Relaxed structures: Si5GeSn4

In Si5GeSn4, one Si atom in 15 (site 3 of 3) was replaced by B, Al or P. All runs used one cell of 30 atoms, in which the atoms and the lattice relaxed.

Si5GeSn4 (I-4m2), relaxed in r2SCAN+D3(BJ)-ATM:
{"group": "I-4m2", "cell": {"a": 4.172, "c": 29.586}, "sites": [["Ge", "2b", 0, 0, 0.5], ["Si", "2d", 0, 0.5, 0.75], ["Si", "4f", 0, 0.5, 0.1473], ["Si", "4f", 0, 0.5, 0.5445], ["Sn", "4e", 0, 0, 0.096], ["Sn", "4e", 0, 0, 0.3013]]}

B substituting for Si (site 3 of 3) in Si5GeSn4 (I-4m2), 1 in 15, relaxed in r2SCAN:
30
Lattice="-4.1388 4.1489 0 8.2825 4.1538 0 2.0694 -2.0744 -14.7435" pbc="T T T"
Ge 4.142 4.152 -14.718
Ge 0.21 0.003 -14.596
Ge 3.931 -0.002 -14.596
B 2.07 0.001 -13.45
Si 2.011 4.116 -13.426
Si 6.273 4.188 -13.426
Sn 2.063 1.878 -12.086
Sn -2.062 2.273 -12.086
Sn 6.211 2.078 -11.916
Si 0.001 2.075 -10.514
Si 4.088 2.059 -10.466
Si 8.335 2.096 -10.466
Sn 4.142 4.152 -8.951
Sn -0.014 0.02 -8.941
Sn 0.015 4.13 -8.941
Si 2.07 0.001 -7.399
Si 6.206 4.146 -7.394
Si 2.078 4.158 -7.394
Sn 2.074 2.082 -5.857
Sn 6.211 2.078 -5.855
Sn 6.21 6.223 -5.857
Si 0.001 2.075 -4.306
Si 4.144 2.091 -4.313
Si 4.14 6.213 -4.313
Sn 0.021 -0.02 -2.783
Sn -0.019 4.17 -2.783
Sn 4.142 4.152 -2.755
Si -2.069 4.15 -1.202
Si 2.045 4.12 -1.238
Si 6.239 4.184 -1.238

B substituting for Si (site 3 of 3) in Si5GeSn4 (I-4m2), 1 in 15, relaxed in PBEsol:
30
Lattice="-4.1247 4.1361 0 8.2547 4.1413 0 2.0623 -2.068 -14.6893" pbc="T T T"
Ge 4.128 4.14 -14.662
Ge 0.22 0.004 -14.535
Ge 3.907 -0.002 -14.535
B 2.063 0.001 -13.401
Si 1.999 4.103 -13.38
Si 6.257 4.176 -13.38
Sn 2.056 1.866 -12.052
Sn -2.054 2.272 -12.052
Sn 6.191 2.072 -11.874
Si 0.001 2.069 -10.484
Si 4.069 2.053 -10.432
Si 8.313 2.09 -10.432
Sn -0.014 0.022 -8.913
Sn 0.016 4.116 -8.913
Sn 4.128 4.14 -8.922
Si 2.063 0.001 -7.374
Si 2.071 4.146 -7.369
Si 6.185 4.133 -7.369
Sn 2.067 2.076 -5.836
Sn 6.191 2.072 -5.833
Sn 6.189 6.203 -5.836
Si 0.001 2.069 -4.286
Si 4.131 2.087 -4.295
Si 4.126 6.192 -4.295
Sn 0.023 -0.022 -2.768
Sn -0.021 4.16 -2.768
Sn 4.128 4.14 -2.737
Si -2.061 4.137 -1.187
Si 2.037 4.104 -1.227
Si 6.219 4.175 -1.227

B substituting for Si (site 3 of 3) in Si5GeSn4 (I-4m2), 1 in 15, relaxed in r2SCAN+D3(BJ)-ATM:
30
Lattice="-4.124 4.1346 0 8.2543 4.1409 0 2.062 -2.0673 -14.6933" pbc="T T T"
Ge 4.128 4.139 -14.668
Ge 0.209 0.003 -14.546
Ge 3.917 -0.001 -14.546
B 2.063 0.001 -13.405
Si 2.004 4.103 -13.381
Si 6.252 4.175 -13.381
Sn 2.056 1.871 -12.046
Sn -2.054 2.265 -12.046
Sn 6.19 2.072 -11.876
Si 0.001 2.068 -10.479
Si 4.073 2.053 -10.431
Si 8.307 2.09 -10.431
Sn -0.014 0.02 -8.911
Sn 0.016 4.116 -8.911
Sn 4.128 4.139 -8.921
Si 2.063 0.001 -7.374
Si 2.071 4.144 -7.369
Si 6.185 4.133 -7.369
Sn 2.067 2.075 -5.838
Sn 6.19 2.072 -5.835
Sn 6.189 6.203 -5.838
Si 0.001 2.068 -4.291
Si 4.13 2.085 -4.298
Si 4.126 6.193 -4.298
Sn 0.021 -0.02 -2.773
Sn -0.019 4.156 -2.773
Sn 4.128 4.139 -2.745
Si -2.061 4.136 -1.196
Si 2.039 4.106 -1.233
Si 6.218 4.171 -1.233

Al substituting for Si (site 3 of 3) in Si5GeSn4 (I-4m2), 1 in 15, relaxed in r2SCAN:
30
Lattice="-4.2033 4.1762 0 8.4093 4.1787 0 2.1017 -2.0881 -14.9038" pbc="T T T"
Ge 4.205 4.178 -14.902
Al 2.102 0 -13.623
Si 2.119 4.173 -13.597
Si 6.291 4.182 -13.597
Sn 2.098 2.106 -12.012
Sn 6.307 2.09 -12.046
Sn 6.312 6.249 -12.012
Si 0 2.089 -10.503
Si 4.204 2.107 -10.517
Si 8.409 2.072 -10.517
Sn -0.003 4.186 -8.974
Sn 4.205 4.178 -8.953
Sn 8.413 4.169 -8.974
Si 2.102 0 -7.454
Si 2.097 4.174 -7.445
Si 6.313 4.182 -7.445
Sn -2.097 2.097 -5.914
Sn 2.098 2.08 -5.914
Sn 6.307 2.09 -5.909
Si 0 2.089 -4.395
Si 4.2 2.076 -4.391
Si 4.21 6.28 -4.391
Sn -0.009 0.016 -2.852
Sn 0.01 4.161 -2.852
Sn 4.205 4.178 -2.884
Si -2.101 4.177 -1.343
Si 2.128 4.17 -1.334
Si 6.282 4.186 -1.334
Ge 2.156 2.083 -0.009
Ge 6.254 6.273 -0.009

Al substituting for Si (site 3 of 3) in Si5GeSn4 (I-4m2), 1 in 15, relaxed in PBEsol:
30
Lattice="-4.1922 4.1635 0 8.3872 4.1662 0 2.0961 -2.0818 -14.8514" pbc="T T T"
Ge 4.194 4.165 -14.849
Al 2.097 0 -13.58
Si 2.116 4.159 -13.548
Si 6.272 4.171 -13.548
Sn 2.092 2.098 -11.971
Sn 6.29 2.084 -12.007
Sn 6.296 6.232 -11.971
Si 0 2.082 -10.467
Si 4.194 2.102 -10.483
Si 8.386 2.065 -10.483
Sn -0.003 4.175 -8.944
Sn 4.194 4.165 -8.922
Sn 8.391 4.156 -8.944
Si 2.097 0 -7.431
Si 2.091 4.16 -7.419
Si 6.297 4.17 -7.419
Sn -2.092 2.092 -5.893
Sn 2.092 2.073 -5.893
Sn 6.29 2.084 -5.887
Si 0 2.082 -4.379
Si 4.188 2.067 -4.375
Si 4.2 6.263 -4.375
Sn 4.194 4.165 -2.874
Sn -0.01 0.017 -2.838
Sn 0.011 4.147 -2.838
Si -2.096 4.164 -1.336
Si 2.124 4.158 -1.327
Si 6.264 4.173 -1.327
Ge 2.154 2.076 -0.009
Ge 6.234 6.255 -0.009

Al substituting for Si (site 3 of 3) in Si5GeSn4 (I-4m2), 1 in 15, relaxed in r2SCAN+D3(BJ)-ATM:
30
Lattice="-4.1889 4.1614 0 8.3802 4.1637 0 2.0945 -2.0807 -14.8534" pbc="T T T"
Ge 4.191 4.163 -14.851
Al 2.095 0 -13.578
Si 2.112 4.158 -13.551
Si 6.269 4.168 -13.551
Sn 2.091 2.097 -11.972
Sn 6.285 2.082 -12.006
Sn 6.29 6.228 -11.972
Si 0 2.081 -10.468
Si 4.19 2.1 -10.483
Si 8.38 2.065 -10.483
Sn -0.003 4.172 -8.944
Sn 4.191 4.163 -8.923
Sn 8.384 4.154 -8.944
Si 2.095 0 -7.43
Si 2.09 4.159 -7.42
Si 6.291 4.167 -7.42
Sn -2.09 2.089 -5.894
Sn 2.091 2.073 -5.894
Sn 6.285 2.082 -5.889
Si 0 2.081 -4.38
Si 4.185 2.068 -4.376
Si 4.196 6.258 -4.376
Sn 4.191 4.163 -2.874
Sn -0.009 0.016 -2.842
Sn 0.01 4.147 -2.842
Si -2.094 4.162 -1.337
Si 2.121 4.155 -1.328
Si 6.26 4.171 -1.328
Ge 2.149 2.075 -0.009
Ge 6.232 6.25 -0.009

P substituting for Si (site 3 of 3) in Si5GeSn4 (I-4m2), 1 in 15, relaxed in r2SCAN:
30
Lattice="-4.2365 4.1781 0 8.4723 4.1775 0 2.1183 -2.0891 -14.7112" pbc="T T T"
Ge 4.279 0.001 -14.685
Ge 8.43 4.176 -14.685
P 2.118 0 -13.435
Si 2.143 4.172 -13.44
Si 6.329 4.183 -13.44
Sn 2.128 2.091 -11.9
Sn 6.354 2.089 -11.906
Sn 6.344 6.264 -11.9
Si 0 2.089 -10.412
Si 4.247 2.068 -10.401
Si 8.462 2.11 -10.401
Sn 0.009 4.17 -8.862
Sn 4.236 4.178 -8.887
Sn 8.463 4.185 -8.862
Si 2.118 0 -7.367
Si 2.128 4.178 -7.363
Si 6.344 4.177 -7.363
Sn 2.126 2.089 -5.832
Sn 6.354 2.089 -5.83
Sn 6.346 6.266 -5.832
Si 0 2.089 -4.333
Si 4.239 2.088 -4.321
Si 4.233 6.268 -4.321
Sn 0.003 0.003 -2.796
Sn -0.004 4.175 -2.796
Sn 4.236 4.178 -2.79
Si -2.118 4.178 -1.28
Si 2.112 4.176 -1.293
Si 6.36 4.18 -1.293
Ge 2.118 6.267 -0.002

P substituting for Si (site 3 of 3) in Si5GeSn4 (I-4m2), 1 in 15, relaxed in PBEsol:
30
Lattice="-4.2252 4.1665 0 8.4493 4.1656 0 2.1126 -2.0832 -14.6532" pbc="T T T"
Ge 4.258 0.002 -14.624
Ge 8.416 4.164 -14.624
P 2.112 0 -13.385
Si 2.135 4.162 -13.392
Si 6.314 4.17 -13.392
Sn 2.122 2.085 -11.856
Sn 6.337 2.083 -11.86
Sn 6.327 6.247 -11.856
Si 0 2.083 -10.373
Si 4.235 2.06 -10.361
Si 8.439 2.105 -10.361
Sn 4.224 4.166 -8.855
Sn -0.01 0.009 -8.826
Sn 0.01 4.157 -8.826
Si 2.112 0 -7.337
Si 2.124 4.167 -7.335
Si 6.325 4.165 -7.335
Sn 2.121 2.084 -5.807
Sn 6.337 2.083 -5.806
Sn 6.328 6.247 -5.807
Si 0 2.083 -4.315
Si 4.228 2.084 -4.302
Si 4.221 6.248 -4.302
Sn 0.005 0.001 -2.784
Sn -0.005 4.165 -2.784
Sn 4.224 4.166 -2.773
Si -2.113 4.166 -1.272
Si 2.103 4.163 -1.285
Si 6.346 4.168 -1.285
Ge 2.112 6.249 -0.004

P substituting for Si (site 3 of 3) in Si5GeSn4 (I-4m2), 1 in 15, relaxed in r2SCAN+D3(BJ)-ATM:
30
Lattice="-4.2241 4.1616 0 8.4482 4.1617 0 2.112 -2.0808 -14.6471" pbc="T T T"
Ge 4.268 0.001 -14.616
Ge 8.404 4.16 -14.616
P 2.112 0 -13.382
Si 2.138 4.156 -13.383
Si 6.31 4.167 -13.383
Sn 2.122 2.081 -11.85
Sn 6.336 2.081 -11.855
Sn 6.326 6.242 -11.85
Si 0 2.081 -10.37
Si 4.234 2.058 -10.358
Si 8.438 2.103 -10.358
Sn 4.224 4.162 -8.85
Sn -0.01 0.009 -8.824
Sn 0.01 4.153 -8.824
Si 2.112 0 -7.336
Si 2.123 4.162 -7.332
Si 6.325 4.161 -7.332
Sn 2.12 2.081 -5.805
Sn 6.336 2.081 -5.803
Sn 6.328 6.242 -5.805
Si 0 2.081 -4.314
Si 4.227 2.079 -4.301
Si 4.221 6.244 -4.301
Sn 0.004 0.003 -2.781
Sn -0.004 4.158 -2.781
Sn 4.224 4.162 -2.776
Si -2.112 4.162 -1.271
Si 2.106 4.158 -1.285
Si 6.342 4.165 -1.285
Ge 2.112 6.242 -0.001
